Crystal record: U3Fe2NiAl3 (P-62m)

This crystal was modelled from U3Ru2NiAl3 (P-62m) by replacing Ru by Fe.

How was it computed?
PBEsol: plane-wave DFT (our DFT code), gave the structure
vdW-DF-cx+SOC: plane-wave DFT (VASP), at the PBEsol geometry

Computing times, on virtual CPUs of a shared AMD EPYC server
Method | k-points | One run
PBEsol (our DFT code) | 6×6×9 | 3.1 min on 2 CPUs
vdW-DF-cx+SOC (VASP) | 6×6×9 | not given
One run is the wall time to compute the 9-atom cell from scratch, at fixed geometry with those k-points, plus any analysis of its bands, orbitals and charges, which differs between methods.

In compounds of U, Np and Pu the orbital moment opposes the spin and is usually the larger, so a spin moment doesn't compare with a measured moment. Several 5f metals to which DFT gives moments, such as δ-Pu and UAl2, really have no magnetic order. Spin-orbit coupling is strong in a 5f shell, and a method leaves it out unless its name or settings say otherwise. PBEsol: Without a Hubbard U, the 5f levels lie too near the Fermi level, and PBEsol's volumes for magnetic 5f compounds are typically 4 to 5% below the measured ones. vdW-DF-cx+SOC: Without a Hubbard U, the 5f levels lie too near the Fermi level. Bulk U3Fe2NiAl3 was computed with parallel spins. At its relaxed geometry under PBEsol, one antiparallel start ends within 15 meV per magnetic atom, so the true order is left open.

Where are the atoms?
The crystal is hexagonal (P-62m). Its primitive cell in JSON:
{"lattice_angstrom": [[6.541, 0.0, 0.0], [-3.2705, 5.6647, 0.0], [0.0, 0.0, 3.8993]], "species": ["Al", "Al", "Al", "Ni", "Fe", "Fe", "U", "U", "U"], "fractional": [[0.0, 0.7647, 0.0], [0.2354, 0.2354, 0.0], [0.7647, 0.0, 0.0], [0.0, 0.0, 0.5], [0.3333, 0.6667, 0.0], [0.6667, 0.3333, 0.0], [0.0, 0.4302, 0.5], [0.5698, 0.5698, 0.5], [0.4302, 0.0, 0.5]]}

What is known of its stability?
At 0 K, PBEsol finds it unstable, with imaginary vibration at the zone centre (down to 72i cm⁻¹).

What does the calculation predict?
Spin moment per atom (μB): vdW-DF-cx+SOC gives 0.29

r2SCAN in our DFT code has no result, as it didn't converge within the allowed steps. The hybrid HSE06 in our DFT code has no result, as its electronic state failed the program's own checks.